Relaxed structures: Mg3SnS4

Shear strain was applied to Mg3SnS4 between [100] and [001]. The strain is the decrease of the right angle between them, in hundredths of a radian. Indices refer to the conventional cell of the ordered crystal (P4/mmm). On the cubic axes of the simpler crystal in which Sn and Mg aren't told apart, [001] is of the type <100> and [100] is of the type <110>. Only the atoms relaxed in the strained cells.

Mg3SnS4 (P4/mmm), relaxed in r2SCAN+SOC (our DFT code):
{"group": "P4/mmm", "cell": {"a": 3.835, "c": 10.689}, "sites": [["Mg", "1a", 0, 0, 0], ["Mg", "2h", 0.5, 0.5, 0.2401], ["S", "1c", 0.5, 0.5, 0], ["S", "1d", 0.5, 0.5, 0.5], ["S", "2g", 0, 0, 0.2367], ["Sn", "1b", 0, 0, 0.5]]}

Mg3SnS4 (P4/mmm), relaxed in r2SCAN-L (VASP):
{"group": "P4/mmm", "cell": {"a": 3.822, "c": 10.632}, "sites": [["Mg", "1a", 0, 0, 0], ["Mg", "2h", 0.5, 0.5, 0.2401], ["S", "1c", 0.5, 0.5, 0], ["S", "1d", 0.5, 0.5, 0.5], ["S", "2g", 0, 0, 0.2358], ["Sn", "1b", 0, 0, 0.5]]}

Mg3SnS4 (P4/mmm), +1.8% shear strain between [100] and [001], relaxed in r2SCAN (our DFT code):
{"group": "P2/m", "cell": {"a": 3.837, "b": 3.837, "c": 10.688, "beta": 91.03}, "sites": [["Mg", "1a", 0, 0, 0], ["Mg", "2n", 0.499, 0.5, 0.7599], ["S", "1e", 0.5, 0.5, 0], ["S", "1h", 0.5, 0.5, 0.5], ["S", "2m", 0.0041, 0, 0.2367], ["Sn", "1c", 0, 0, 0.5]]}

Mg3SnS4 (P4/mmm), +1.8% shear strain between [100] and [001], relaxed in PBEsol (our DFT code):
{"group": "P2/m", "cell": {"a": 3.81, "b": 3.81, "c": 10.633, "beta": 91.03}, "sites": [["Mg", "1a", 0, 0, 0], ["Mg", "2n", 0.4984, 0.5, 0.7587], ["S", "1e", 0.5, 0.5, 0], ["S", "1h", 0.5, 0.5, 0.5], ["S", "2m", 0.0037, 0, 0.2378], ["Sn", "1c", 0, 0, 0.5]]}

Mg3SnS4 (P4/mmm), +1.8% shear strain between [100] and [001], relaxed in r2SCAN+SOC (our DFT code):
{"group": "P2/m", "cell": {"a": 3.836, "b": 3.835, "c": 10.689, "beta": 91.03}, "sites": [["Mg", "1a", 0, 0, 0], ["Mg", "2n", 0.4989, 0.5, 0.7599], ["S", "1e", 0.5, 0.5, 0], ["S", "1h", 0.5, 0.5, 0.5], ["S", "2m", 0.0041, 0, 0.2367], ["Sn", "1c", 0, 0, 0.5]]}

Mg3SnS4 (P4/mmm), +1.8% shear strain between [100] and [001], relaxed in r2SCAN-L (VASP):
{"group": "P2/m", "cell": {"a": 3.822, "b": 3.822, "c": 10.632, "beta": 91.03}, "sites": [["Mg", "1a", 0, 0, 0], ["Mg", "2n", 0.4998, 0.5, 0.2401], ["S", "1e", 0.5, 0.5, 0], ["S", "1h", 0.5, 0.5, 0.5], ["S", "2m", 0.0042, 0, 0.2359], ["Sn", "1c", 0, 0, 0.5]]}

Mg3SnS4 (P4/mmm), +1.8% shear strain between [100] and [001], relaxed in HSE06 (our DFT code):
{"group": "P2/m", "cell": {"a": 3.835, "b": 3.834, "c": 10.673, "beta": 91.03}, "sites": [["Mg", "1a", 0, 0, 0], ["Mg", "2n", 0.4994, 0.5, 0.7603], ["S", "1e", 0.5, 0.5, 0], ["S", "1h", 0.5, 0.5, 0.5], ["S", "2m", 0.004, 0, 0.2365], ["Sn", "1c", 0, 0, 0.5]]}

Mg3SnS4 (P4/mmm), +3.6% shear strain between [100] and [001], relaxed in r2SCAN (our DFT code):
{"group": "P2/m", "cell": {"a": 3.838, "b": 3.837, "c": 10.69, "beta": 92.06}, "sites": [["Mg", "1a", 0, 0, 0], ["Mg", "2n", 0.4979, 0.5, 0.7599], ["S", "1e", 0.5, 0.5, 0], ["S", "1h", 0.5, 0.5, 0.5], ["S", "2m", 0.0082, 0, 0.2367], ["Sn", "1c", 0, 0, 0.5]]}

Mg3SnS4 (P4/mmm), +3.6% shear strain between [100] and [001], relaxed in PBEsol (our DFT code):
{"group": "P2/m", "cell": {"a": 3.811, "b": 3.81, "c": 10.634, "beta": 92.06}, "sites": [["Mg", "1a", 0, 0, 0], ["Mg", "2n", 0.4968, 0.5, 0.7587], ["S", "1e", 0.5, 0.5, 0], ["S", "1h", 0.5, 0.5, 0.5], ["S", "2m", 0.0075, 0, 0.2379], ["Sn", "1c", 0, 0, 0.5]]}

Mg3SnS4 (P4/mmm), +3.6% shear strain between [100] and [001], relaxed in r2SCAN+SOC (our DFT code):
{"group": "P2/m", "cell": {"a": 3.836, "b": 3.835, "c": 10.691, "beta": 92.06}, "sites": [["Mg", "1a", 0, 0, 0], ["Mg", "2n", 0.4978, 0.5, 0.7599], ["S", "1e", 0.5, 0.5, 0], ["S", "1h", 0.5, 0.5, 0.5], ["S", "2m", 0.0083, 0, 0.2367], ["Sn", "1c", 0, 0, 0.5]]}

Mg3SnS4 (P4/mmm), +3.6% shear strain between [100] and [001], relaxed in r2SCAN-L (VASP):
{"group": "P2/m", "cell": {"a": 3.823, "b": 3.822, "c": 10.634, "beta": 92.06}, "sites": [["Mg", "1a", 0, 0, 0], ["Mg", "2n", 0.4999, 0.5, 0.76], ["S", "1e", 0.5, 0.5, 0], ["S", "1h", 0.5, 0.5, 0.5], ["S", "2m", 0.0081, 0, 0.2359], ["Sn", "1c", 0, 0, 0.5]]}

Mg3SnS4 (P4/mmm), +3.6% shear strain between [100] and [001], relaxed in HSE06 (our DFT code):
{"group": "P2/m", "cell": {"a": 3.835, "b": 3.834, "c": 10.674, "beta": 92.06}, "sites": [["Mg", "1a", 0, 0, 0], ["Mg", "2n", 0.4988, 0.5, 0.7603], ["S", "1e", 0.5, 0.5, 0], ["S", "1h", 0.5, 0.5, 0.5], ["S", "2m", 0.008, 0, 0.2365], ["Sn", "1c", 0, 0, 0.5]]}

Mg3SnS4 (P4/mmm), +5.4% shear strain between [100] and [001], relaxed in r2SCAN (our DFT code):
{"group": "P2/m", "cell": {"a": 3.838, "b": 3.837, "c": 10.692, "beta": 93.09}, "sites": [["Mg", "1a", 0, 0, 0], ["Mg", "2n", 0.4968, 0.5, 0.76], ["S", "1e", 0.5, 0.5, 0], ["S", "1h", 0.5, 0.5, 0.5], ["S", "2m", 0.0124, 0, 0.2368], ["Sn", "1c", 0, 0, 0.5]]}

Mg3SnS4 (P4/mmm), +5.4% shear strain between [100] and [001], relaxed in PBEsol (our DFT code):
{"group": "P2/m", "cell": {"a": 3.812, "b": 3.81, "c": 10.636, "beta": 93.09}, "sites": [["Mg", "1a", 0, 0, 0], ["Mg", "2n", 0.4951, 0.5, 0.7587], ["S", "1e", 0.5, 0.5, 0], ["S", "1h", 0.5, 0.5, 0.5], ["S", "2m", 0.0113, 0, 0.2379], ["Sn", "1c", 0, 0, 0.5]]}

Mg3SnS4 (P4/mmm), +5.4% shear strain between [100] and [001], relaxed in r2SCAN+SOC (our DFT code):
{"group": "P2/m", "cell": {"a": 3.837, "b": 3.835, "c": 10.693, "beta": 93.09}, "sites": [["Mg", "1a", 0, 0, 0], ["Mg", "2n", 0.4967, 0.5, 0.7599], ["S", "1e", 0.5, 0.5, 0], ["S", "1h", 0.5, 0.5, 0.5], ["S", "2m", 0.0125, 0, 0.2368], ["Sn", "1c", 0, 0, 0.5]]}

Mg3SnS4 (P4/mmm), +5.4% shear strain between [100] and [001], relaxed in r2SCAN-L (VASP):
{"group": "P2/m", "cell": {"a": 3.824, "b": 3.822, "c": 10.636, "beta": 93.09}, "sites": [["Mg", "1a", 0, 0, 0], ["Mg", "2n", 0.4999, 0.5, 0.7603], ["S", "1e", 0.5, 0.5, 0], ["S", "1h", 0.5, 0.5, 0.5], ["S", "2m", 0.0121, 0, 0.2359], ["Sn", "1c", 0, 0, 0.5]]}

Mg3SnS4 (P4/mmm), +5.4% shear strain between [100] and [001], relaxed in HSE06 (our DFT code):
{"group": "P2/m", "cell": {"a": 3.836, "b": 3.834, "c": 10.676, "beta": 93.09}, "sites": [["Mg", "1a", 0, 0, 0], ["Mg", "2n", 0.4981, 0.5, 0.7603], ["S", "1e", 0.5, 0.5, 0], ["S", "1h", 0.5, 0.5, 0.5], ["S", "2m", 0.0121, 0, 0.2365], ["Sn", "1c", 0, 0, 0.5]]}
